Relaxed structures: Lu2CoRu5B4

Biaxial strain was applied to Lu2CoRu5B4 in the (010) plane. Positive strain is tensile. Indices refer to the conventional cell of the ordered crystal (Cmmm). On the hexagonal axes of the simpler crystal in which Ru and Co aren't told apart, (010) is of the type {10-10}. The atoms and the rest of the lattice relaxed, so that the only stress is the imposed one.

Lu2CoRu5B4 (Cmmm), relaxed in rSCAN (GPAW):
{"group": "Cmmm", "cell": {"a": 5.457, "b": 9.17, "c": 5.988}, "sites": [["B", "8n", 0, 0.3349, 0.255], ["Co", "2c", 0, 0.5, 0.5], ["Lu", "4k", 0, 0, 0.2507], ["Ru", "2b", 0, 0.5, 0], ["Ru", "4e", 0.25, 0.25, 0], ["Ru", "4f", 0.25, 0.25, 0.5]]}

Lu2CoRu5B4 (Cmmm), relaxed in AM05 (SIESTA):
{"group": "Cmmm", "cell": {"a": 5.433, "b": 9.133, "c": 5.96}, "sites": [["B", "8n", 0, 0.3353, 0.2448], ["Co", "2b", 0, 0.5, 0], ["Lu", "4k", 0, 0, 0.2491], ["Ru", "2c", 0, 0.5, 0.5], ["Ru", "4e", 0.25, 0.25, 0], ["Ru", "4f", 0.25, 0.25, 0.5]]}

Lu2CoRu5B4 (Cmmm), -1% biaxial strain in the (010) plane, relaxed in PBEsol (VASP):
{"group": "Cmmm", "cell": {"a": 5.381, "b": 9.229, "c": 5.892}, "sites": [["B", "8n", 0, 0.3368, 0.2451], ["Co", "2b", 0, 0.5, 0], ["Lu", "4k", 0, 0, 0.2492], ["Ru", "2c", 0, 0.5, 0.5], ["Ru", "4e", 0.25, 0.25, 0], ["Ru", "4f", 0.25, 0.25, 0.5]]}

Lu2CoRu5B4 (Cmmm), -1% biaxial strain in the (010) plane, relaxed in AM05 (SIESTA):
{"group": "Cmmm", "cell": {"a": 5.378, "b": 9.223, "c": 5.901}, "sites": [["B", "8n", 0, 0.3371, 0.2552], ["Co", "2c", 0, 0.5, 0.5], ["Lu", "4k", 0, 0, 0.2509], ["Ru", "2b", 0, 0.5, 0], ["Ru", "4e", 0.25, 0.25, 0], ["Ru", "4f", 0.25, 0.25, 0.5]]}

Lu2CoRu5B4 (Cmmm), +1% biaxial strain in the (010) plane, relaxed in PBEsol (VASP):
{"group": "Cmmm", "cell": {"a": 5.49, "b": 9.06, "c": 6.011}, "sites": [["B", "8n", 0, 0.3333, 0.255], ["Co", "2c", 0, 0.5, 0.5], ["Lu", "4k", 0, 0, 0.2507], ["Ru", "2b", 0, 0.5, 0], ["Ru", "4e", 0.25, 0.25, 0], ["Ru", "4f", 0.25, 0.25, 0.5]]}

Lu2CoRu5B4 (Cmmm), +1% biaxial strain in the (010) plane, relaxed in AM05 (SIESTA):
{"group": "Cmmm", "cell": {"a": 5.487, "b": 9.052, "c": 6.02}, "sites": [["B", "8n", 0, 0.3338, 0.2448], ["Co", "2b", 0, 0.5, 0], ["Lu", "4k", 0, 0, 0.2492], ["Ru", "2c", 0, 0.5, 0.5], ["Ru", "4e", 0.25, 0.25, 0], ["Ru", "4f", 0.25, 0.25, 0.5]]}

Lu2CoRu5B4 (Cmmm), +2% biaxial strain in the (010) plane, relaxed in PBEsol (VASP):
{"group": "Cmmm", "cell": {"a": 5.544, "b": 8.98, "c": 6.071}, "sites": [["B", "8n", 0, 0.3318, 0.2552], ["Co", "2c", 0, 0.5, 0.5], ["Lu", "4k", 0, 0, 0.2507], ["Ru", "2b", 0, 0.5, 0], ["Ru", "4e", 0.25, 0.25, 0], ["Ru", "4f", 0.25, 0.25, 0.5]]}

Lu2CoRu5B4 (Cmmm), +2% biaxial strain in the (010) plane, relaxed in rSCAN (GPAW):
{"group": "Cmmm", "cell": {"a": 5.567, "b": 9.006, "c": 6.108}, "sites": [["B", "8n", 0, 0.3317, 0.2446], ["Co", "2b", 0, 0.5, 0], ["Lu", "4k", 0, 0, 0.2492], ["Ru", "2c", 0, 0.5, 0.5], ["Ru", "4e", 0.25, 0.25, 0], ["Ru", "4f", 0.25, 0.25, 0.5]]}

Lu2CoRu5B4 (Cmmm), +2% biaxial strain in the (010) plane, relaxed in AM05 (SIESTA):
{"group": "Cmmm", "cell": {"a": 5.541, "b": 8.969, "c": 6.079}, "sites": [["B", "8n", 0, 0.3324, 0.2554], ["Co", "2c", 0, 0.5, 0.5], ["Lu", "4k", 0, 0, 0.2509], ["Ru", "2b", 0, 0.5, 0], ["Ru", "4e", 0.25, 0.25, 0], ["Ru", "4f", 0.25, 0.25, 0.5]]}

Lu2CoRu5B4 (Cmmm), +2% biaxial strain in the (010) plane, other dimensions held, relaxed in PBEsol (VASP):
{"group": "Cmmm", "cell": {"a": 5.544, "b": 9.143, "c": 6.071}, "sites": [["B", "8n", 0, 0.3329, 0.2547], ["Co", "2c", 0, 0.5, 0.5], ["Lu", "4k", 0, 0, 0.2505], ["Ru", "2b", 0, 0.5, 0], ["Ru", "4e", 0.25, 0.25, 0], ["Ru", "4f", 0.25, 0.25, 0.5]]}

Lu2CoRu5B4 (Cmmm), +2% biaxial strain in the (010) plane, other dimensions held, relaxed in AM05 (SIESTA):
{"group": "Cmmm", "cell": {"a": 5.541, "b": 9.133, "c": 6.079}, "sites": [["B", "8n", 0, 0.3333, 0.255], ["Co", "2c", 0, 0.5, 0.5], ["Lu", "4k", 0, 0, 0.2506], ["Ru", "2b", 0, 0.5, 0], ["Ru", "4e", 0.25, 0.25, 0], ["Ru", "4f", 0.25, 0.25, 0.5]]}
